Relaxed structures: LaBO3

The outermost plane of O on both faces of a (010) film of LaBO3 was replaced by S or Se. The film has 30 atoms in its cell. They relaxed, at the in-plane lattice that an earlier step gave it.

A (010) film of LaBO3, about 8 Å thick, relaxed in PBEsol (VASP):
30
Lattice="8.2196 0 0 0 5.8039 0 0 0 20.4689" pbc="T T F"
O 1.447 0.937 6.622
O 2.663 3.839 6.622
B 2.242 0.565 7.64
B 1.868 3.467 7.64
O 3.619 0.548 7.789
O 0.491 3.45 7.789
La 7.839 1.321 7.87
La 4.49 4.223 7.87
O 1.548 0.339 8.895
O 2.562 3.241 8.895
O 5.58 2.358 9.031
O 6.749 5.26 9.031
La 3.396 1.374 10.234
O 7.64 2.152 10.234
B 6.256 2.328 10.234
La 0.714 4.276 10.234
O 4.689 5.054 10.234
B 6.074 5.23 10.234
O 5.58 2.358 11.438
O 6.749 5.26 11.438
O 1.548 0.339 11.574
O 2.562 3.241 11.574
La 7.839 1.321 12.599
La 4.49 4.223 12.599
O 3.619 0.548 12.68
O 0.491 3.45 12.68
B 2.242 0.565 12.829
B 1.868 3.467 12.829
O 1.447 0.937 13.847
O 2.663 3.839 13.847

A (010) film of LaBO3, about 8 Å thick, with S for the outermost O, relaxed in PBEsol (VASP):
30
Lattice="8.2196 0 0 0 5.8039 0 0 0 20.2341" pbc="T T F"
S 1.213 0.468 5.967
S 2.896 3.37 5.967
B 2.121 0.487 7.524
B 1.989 3.389 7.524
O 3.486 0.495 7.735
O 0.624 3.397 7.735
La 7.678 1.469 7.755
La 4.651 4.371 7.755
O 1.401 0.564 8.759
O 2.709 3.466 8.759
O 5.511 2.396 8.916
O 6.818 5.298 8.916
La 3.349 1.472 10.117
O 7.574 2.338 10.117
B 6.193 2.422 10.117
La 0.76 4.374 10.117
O 4.756 5.24 10.117
B 6.136 5.324 10.117
O 5.511 2.396 11.318
O 6.818 5.298 11.318
O 1.401 0.564 11.475
O 2.709 3.466 11.475
O 3.486 0.495 12.499
La 7.678 1.469 12.479
O 0.624 3.397 12.499
La 4.651 4.371 12.479
B 2.121 0.487 12.71
B 1.989 3.389 12.71
S 1.213 0.468 14.267
S 2.896 3.37 14.267

A (010) film of LaBO3, about 8 Å thick, with Se for the outermost O, relaxed in PBEsol (VASP):
30
Lattice="8.2196 0 0 0 5.8039 0 0 0 20.2341" pbc="T T F"
Se 1.116 0.379 5.824
Se 2.994 3.281 5.824
B 2.09 0.471 7.531
B 2.02 3.373 7.531
O 3.449 0.481 7.736
O 0.66 3.383 7.736
La 7.637 1.51 7.751
La 4.692 4.412 7.751
O 1.367 0.583 8.75
O 2.743 3.485 8.75
O 5.496 2.409 8.918
O 6.834 5.311 8.918
La 3.344 1.489 10.117
B 6.179 2.448 10.117
O 7.559 2.387 10.117
La 0.766 4.391 10.117
O 4.771 5.289 10.117
B 6.151 5.35 10.117
O 5.496 2.409 11.317
O 6.834 5.311 11.317
O 1.367 0.583 11.484
O 2.743 3.485 11.484
O 3.449 0.481 12.498
La 7.637 1.51 12.483
O 0.66 3.383 12.498
La 4.692 4.412 12.483
B 2.09 0.471 12.703
B 2.02 3.373 12.703
Se 1.116 0.379 14.41
Se 2.994 3.281 14.41
